Relaxed structures: BaNb3O6

In BaNb3O6, every Nb atom was replaced by Ru, Sn or Ta. Each began in the structure of BaNb3O6, and the atoms and the lattice relaxed within its symmetry.

BaNb3O6 (R3m), relaxed in PBEsol (our DFT code):
{"group": "R3m", "cell": {"a": 12.146, "c": 2.854}, "sites": [["Ba", "3a", 0, 0, 0.7103], ["Nb", "9b", 0.025, 0.5125, 0.9212], ["O", "18c", 0.0059, 0.2188, 0.7219]]}

BaNb3O6 (R3m), relaxed in r2SCAN (our DFT code):
{"group": "R3m", "cell": {"a": 12.249, "c": 2.867}, "sites": [["Ba", "3a", 0, 0, 0.7099], ["Nb", "9b", 0.0237, 0.5118, 0.925], ["O", "18c", 0.006, 0.2186, 0.7201]]}

BaNb3O6 (R3m), relaxed in PBE (CP2K):
{"group": "R3m", "cell": {"a": 12.361, "c": 2.91}, "sites": [["Ba", "3a", 0, 0, 0.7059], ["Nb", "9b", 0.0242, 0.5121, 0.9264], ["O", "18c", 0.0065, 0.2195, 0.7201]]}

BaTa3O6 (R3m), relaxed in r2SCAN (our DFT code):
{"group": "R3m", "cell": {"a": 12.273, "c": 2.86}, "sites": [["Ba", "3a", 0, 0, 0.7307], ["O", "18c", 0.006, 0.2197, 0.7124], ["Ta", "9b", 0.0201, 0.51, 0.9335]]}

BaTa3O6 (R3m), relaxed in PBE (CP2K):
{"group": "R3m", "cell": {"a": 12.336, "c": 2.891}, "sites": [["Ba", "3a", 0, 0, 0.7314], ["O", "18c", 0.0066, 0.221, 0.7101], ["Ta", "9b", 0.0196, 0.5098, 0.9379]]}

BaRu3O6 (R3m), held on the lattice of BaNb3O6, relaxed in PBEsol (our DFT code):
{"group": "R3m", "cell": {"a": 12.146, "c": 2.854}, "sites": [["Ba", "3a", 0, 0, 0.0811], ["O", "18c", 0, 0.2086, 0.5805], ["Ru", "9b", 0, 0.5, 0.0804]]}
